Relaxed structures: PdGa4Al

One point defect at a time was put into PdGa4Al: Ga-on-Al antisite; Pd-on-Ga antisite; Ga-on-Pd antisite. The perfect cell has 24 atoms. Its lattice was held, and the atoms relaxed.

PdGa4Al (I4/mcm), relaxed in r2SCAN+rVV10+SOC:
{"group": "I4/mcm", "cell": {"a": 6.359, "c": 9.891}, "sites": [["Al", "4c", 0, 0, 0], ["Ga", "16l", 0.1459, 0.3541, 0.1381], ["Pd", "4a", 0, 0, 0.25]]}

A neutral Ga-on-Al antisite in PdGa4Al (I4/mcm), 24-atom cell, relaxed in r2SCAN:
{"group": "P4/m", "cell": {"a": 6.39, "c": 9.911}, "sites": [["Al", "1b", 0, 0, 0.5], ["Al", "1c", 0.5, 0.5, 0], ["Al", "1d", 0.5, 0.5, 0.5], ["Ga", "1a", 0, 0, 0], ["Ga", "8l", 0.1459, 0.6466, 0.3624], ["Ga", "8l", 0.1463, 0.3559, 0.1393], ["Pd", "2g", 0, 0, 0.2514], ["Pd", "2h", 0.5, 0.5, 0.2509]]}

A neutral Ga-on-Al antisite in PdGa4Al (I4/mcm), 24-atom cell, relaxed in PBEsol:
{"group": "P4/m", "cell": {"a": 6.352, "c": 9.919}, "sites": [["Al", "1b", 0, 0, 0.5], ["Al", "1c", 0.5, 0.5, 0], ["Al", "1d", 0.5, 0.5, 0.5], ["Ga", "1a", 0, 0, 0], ["Ga", "8l", 0.1465, 0.647, 0.3626], ["Ga", "8l", 0.1467, 0.3549, 0.1389], ["Pd", "2g", 0, 0, 0.2514], ["Pd", "2h", 0.5, 0.5, 0.2508]]}

A neutral Pd-on-Ga antisite in PdGa4Al (I4/mcm), 24-atom cell, relaxed in r2SCAN:
24
Lattice="0 6.3904 0 6.3904 0 0 0 0 -9.9115" pbc="T T T"
Al 3.045 3.183 -9.862
Al 6.378 6.241 -9.862
Ga 5.587 2.391 -8.655
Pd 1.063 4.258 -8.647
Ga 2.213 0.919 -8.53
Ga 4.114 5.408 -8.53
Pd 6.315 0.178 -7.386
Pd 3.373 3.12 -7.386
Ga 1.013 2.369 -6.38
Ga 5.564 4.209 -6.38
Ga 2.157 5.352 -6.404
Ga 4.059 0.864 -6.294
Al 0.007 0.065 -4.935
Al 3.261 3.202 -4.935
Ga 4.099 0.904 -3.579
Ga 0.938 2.291 -3.591
Ga 5.486 4.133 -3.591
Ga 2.23 5.425 -3.595
Pd 6.365 0.003 -2.456
Pd 3.198 3.17 -2.456
Ga 2.242 0.899 -1.359
Ga 4.094 5.437 -1.359
Ga 5.39 2.195 -1.35
Ga 0.883 4.079 -1.326

A neutral Pd-on-Ga antisite in PdGa4Al (I4/mcm), 24-atom cell, relaxed in PBEsol:
24
Lattice="0 6.3524 0 6.3524 0 0 0 0 -9.919" pbc="T T T"
Al 3.035 3.155 -9.87
Al 6.331 6.211 -9.87
Ga 5.583 2.407 -8.669
Pd 1.089 4.266 -8.642
Ga 2.194 0.911 -8.545
Ga 4.087 5.37 -8.545
Pd 6.272 0.176 -7.394
Pd 3.352 3.096 -7.394
Ga 1.016 2.35 -6.385
Ga 5.527 4.192 -6.385
Ga 2.136 5.312 -6.4
Ga 4.029 0.853 -6.295
Al 0.009 0.083 -4.94
Al 3.259 3.185 -4.94
Ga 4.07 0.894 -3.583
Ga 0.937 2.275 -3.593
Ga 5.451 4.113 -3.593
Ga 2.203 5.379 -3.598
Pd 3.17 3.145 -2.459
Pd 6.321 6.346 -2.459
Ga 2.216 0.89 -1.36
Ga 5.35 2.173 -1.357
Ga 4.066 5.392 -1.36
Ga 0.876 4.052 -1.309

A neutral Ga-on-Pd antisite in PdGa4Al (I4/mcm), 24-atom cell, relaxed in r2SCAN:
{"group": "P422", "cell": {"a": 6.39, "c": 9.911}, "sites": [["Al", "2g", 0, 0, 0.2467], ["Al", "2h", 0.5, 0.5, 0.2467], ["Ga", "1b", 0, 0, 0.5], ["Ga", "8p", 0.1459, 0.3554, 0.8907], ["Ga", "8p", 0.1492, 0.3611, 0.6178], ["Pd", "1a", 0, 0, 0], ["Pd", "1c", 0.5, 0.5, 0], ["Pd", "1d", 0.5, 0.5, 0.5]]}

A neutral Ga-on-Pd antisite in PdGa4Al (I4/mcm), 24-atom cell, relaxed in PBEsol:
{"group": "P422", "cell": {"a": 6.352, "c": 9.919}, "sites": [["Al", "2g", 0, 0, 0.2467], ["Al", "2h", 0.5, 0.5, 0.2467], ["Ga", "1b", 0, 0, 0.5], ["Ga", "8p", 0.1464, 0.3551, 0.8904], ["Ga", "8p", 0.1496, 0.3601, 0.6174], ["Pd", "1a", 0, 0, 0], ["Pd", "1c", 0.5, 0.5, 0], ["Pd", "1d", 0.5, 0.5, 0.5]]}

A neutral Ga-on-Pd antisite in PdGa4Al (I4/mcm), 24-atom cell, relaxed in r2SCAN+rVV10+SOC:
{"group": "P422", "cell": {"a": 6.359, "c": 9.891}, "sites": [["Al", "2g", 0, 0, 0.2468], ["Al", "2h", 0.5, 0.5, 0.2467], ["Ga", "1b", 0, 0, 0.5], ["Ga", "8p", 0.1459, 0.3554, 0.8906], ["Ga", "8p", 0.1491, 0.361, 0.6181], ["Pd", "1a", 0, 0, 0], ["Pd", "1c", 0.5, 0.5, 0], ["Pd", "1d", 0.5, 0.5, 0.5]]}
